Relaxed structures: BaSrCa4O6

In BaSrCa4O6, every Ca atom was replaced by Mg, Mn, Zn or Cd. Each began in the structure of BaSrCa4O6, and the atoms and the lattice relaxed within its symmetry.

BaSrCa4O6 (C2/m), relaxed in PBEsol (Quantum ESPRESSO):
{"group": "C2/m", "cell": {"a": 18.289, "b": 3.492, "c": 6.066, "beta": 109.35}, "sites": [["Ba", "2a", 0, 0, 0], ["Ca", "4i", 0.1718, 0, 0.5073], ["Ca", "4i", 0.1721, 0.5, 0.0035], ["O", "4i", 0.0916, 0, 0.748], ["O", "4i", 0.0963, 0.5, 0.2738], ["O", "4i", 0.2486, 0, 0.2425], ["Sr", "2d", 0, 0.5, 0.5]]}

BaSrCd4O6 (C2/m), held on the lattice of BaSrCa4O6, relaxed in PBEsol (Quantum ESPRESSO):
{"group": "C2/m", "cell": {"a": 18.289, "b": 3.492, "c": 6.066, "beta": 109.35}, "sites": [["Ba", "2a", 0, 0, 0], ["Cd", "4i", 0.172, 0, 0.5074], ["Cd", "4i", 0.1722, 0.5, 0.0036], ["O", "4i", 0.0905, 0, 0.7465], ["O", "4i", 0.0961, 0.5, 0.2734], ["O", "4i", 0.2487, 0, 0.2429], ["Sr", "2d", 0, 0.5, 0.5]]}
